Relaxed structures: Hf2Si

In Hf2Si, one Si atom in 8 was replaced by Zn, In or Pb. All runs used one cell of 24 atoms, in which the atoms and the lattice relaxed.

Hf2Si (I4/mcm), relaxed in HSEsol:
{"group": "I4/mcm", "cell": {"a": 6.53, "c": 5.142}, "sites": [["Hf", "8h", 0.1562, 0.3438, 0.5], ["Si", "4a", 0, 0, 0.25]]}

Zn substituting for Si in Hf2Si (I4/mcm), 1 in 8, relaxed in r2SCAN:
{"group": "I422", "cell": {"a": 9.298, "c": 10.357}, "sites": [["Hf", "16k", 0.093, 0.2496, 0.3749], ["Hf", "16k", 0.0946, 0.2516, 0.8739], ["Si", "2b", 0, 0, 0.5], ["Si", "4c", 0, 0.5, 0], ["Si", "4d", 0, 0.5, 0.25], ["Si", "4e", 0, 0, 0.2484], ["Zn", "2a", 0, 0, 0]]}

Zn substituting for Si in Hf2Si (I4/mcm), 1 in 8, relaxed in PBEsol:
{"group": "I422", "cell": {"a": 9.223, "c": 10.307}, "sites": [["Hf", "16k", 0.093, 0.2496, 0.375], ["Hf", "16k", 0.0943, 0.2515, 0.874], ["Si", "2b", 0, 0, 0.5], ["Si", "4c", 0, 0.5, 0], ["Si", "4d", 0, 0.5, 0.25], ["Si", "4e", 0, 0, 0.2483], ["Zn", "2a", 0, 0, 0]]}

Zn substituting for Si in Hf2Si (I4/mcm), 1 in 8, relaxed in HSE06:
{"group": "I422", "cell": {"a": 9.343, "c": 10.363}, "sites": [["Hf", "16k", 0.0933, 0.2496, 0.3746], ["Hf", "16k", 0.0954, 0.252, 0.8736], ["Si", "2b", 0, 0, 0.5], ["Si", "4c", 0, 0.5, 0], ["Si", "4d", 0, 0.5, 0.25], ["Si", "4e", 0, 0, 0.2485], ["Zn", "2a", 0, 0, 0]]}

Zn substituting for Si in Hf2Si (I4/mcm), 1 in 8, relaxed in HSEsol:
{"group": "I422", "cell": {"a": 9.267, "c": 10.292}, "sites": [["Hf", "16k", 0.0935, 0.2496, 0.3747], ["Hf", "16k", 0.0954, 0.2519, 0.8737], ["Si", "2b", 0, 0, 0.5], ["Si", "4c", 0, 0.5, 0], ["Si", "4d", 0, 0.5, 0.25], ["Si", "4e", 0, 0, 0.2483], ["Zn", "2a", 0, 0, 0]]}

In substituting for Si in Hf2Si (I4/mcm), 1 in 8, relaxed in r2SCAN:
{"group": "I422", "cell": {"a": 9.347, "c": 10.436}, "sites": [["Hf", "16k", 0.0928, 0.2504, 0.375], ["Hf", "16k", 0.096, 0.2557, 0.8707], ["In", "2a", 0, 0, 0], ["Si", "2b", 0, 0, 0.5], ["Si", "4c", 0, 0.5, 0], ["Si", "4d", 0, 0.5, 0.25], ["Si", "4e", 0, 0, 0.2553]]}

In substituting for Si in Hf2Si (I4/mcm), 1 in 8, relaxed in PBEsol:
{"group": "I422", "cell": {"a": 9.274, "c": 10.387}, "sites": [["Hf", "16k", 0.0926, 0.2505, 0.375], ["Hf", "16k", 0.0959, 0.2556, 0.8705], ["In", "2a", 0, 0, 0], ["Si", "2b", 0, 0, 0.5], ["Si", "4c", 0, 0.5, 0], ["Si", "4d", 0, 0.5, 0.25], ["Si", "4e", 0, 0, 0.2551]]}

In substituting for Si in Hf2Si (I4/mcm), 1 in 8, relaxed in HSE06:
{"group": "I422", "cell": {"a": 9.384, "c": 10.441}, "sites": [["Hf", "16k", 0.0931, 0.2503, 0.3746], ["Hf", "16k", 0.0963, 0.2555, 0.8706], ["In", "2a", 0, 0, 0], ["Si", "2b", 0, 0, 0.5], ["Si", "4c", 0, 0.5, 0], ["Si", "4d", 0, 0.5, 0.25], ["Si", "4e", 0, 0, 0.255]]}

In substituting for Si in Hf2Si (I4/mcm), 1 in 8, relaxed in HSEsol:
{"group": "I422", "cell": {"a": 9.309, "c": 10.369}, "sites": [["Hf", "16k", 0.0932, 0.2503, 0.3747], ["Hf", "16k", 0.0964, 0.2553, 0.8707], ["In", "2a", 0, 0, 0], ["Si", "2b", 0, 0, 0.5], ["Si", "4c", 0, 0.5, 0], ["Si", "4d", 0, 0.5, 0.25], ["Si", "4e", 0, 0, 0.2549]]}

Pb substituting for Si in Hf2Si (I4/mcm), 1 in 8, relaxed in r2SCAN:
{"group": "I422", "cell": {"a": 9.347, "c": 10.486}, "sites": [["Hf", "16k", 0.093, 0.2511, 0.3747], ["Hf", "16k", 0.0958, 0.2569, 0.8691], ["Pb", "2a", 0, 0, 0], ["Si", "2b", 0, 0, 0.5], ["Si", "4c", 0, 0.5, 0], ["Si", "4d", 0, 0.5, 0.25], ["Si", "4e", 0, 0, 0.2602]]}

Pb substituting for Si in Hf2Si (I4/mcm), 1 in 8, relaxed in PBEsol:
{"group": "I422", "cell": {"a": 9.277, "c": 10.434}, "sites": [["Hf", "16k", 0.0929, 0.2512, 0.3748], ["Hf", "16k", 0.0958, 0.257, 0.8689], ["Pb", "2a", 0, 0, 0], ["Si", "2b", 0, 0, 0.5], ["Si", "4c", 0, 0.5, 0], ["Si", "4d", 0, 0.5, 0.25], ["Si", "4e", 0, 0, 0.2599]]}

Pb substituting for Si in Hf2Si (I4/mcm), 1 in 8, relaxed in HSE06:
{"group": "I422", "cell": {"a": 9.38, "c": 10.49}, "sites": [["Hf", "16k", 0.0934, 0.2509, 0.3741], ["Hf", "16k", 0.0959, 0.2565, 0.8689], ["Pb", "2a", 0, 0, 0], ["Si", "2b", 0, 0, 0.5], ["Si", "4c", 0, 0.5, 0], ["Si", "4d", 0, 0.5, 0.25], ["Si", "4e", 0, 0, 0.2596]]}

Pb substituting for Si in Hf2Si (I4/mcm), 1 in 8, relaxed in HSEsol:
{"group": "I422", "cell": {"a": 9.306, "c": 10.418}, "sites": [["Hf", "16k", 0.0935, 0.251, 0.3742], ["Hf", "16k", 0.0961, 0.2564, 0.869], ["Pb", "2a", 0, 0, 0], ["Si", "2b", 0, 0, 0.5], ["Si", "4c", 0, 0.5, 0], ["Si", "4d", 0, 0.5, 0.25], ["Si", "4e", 0, 0, 0.2595]]}
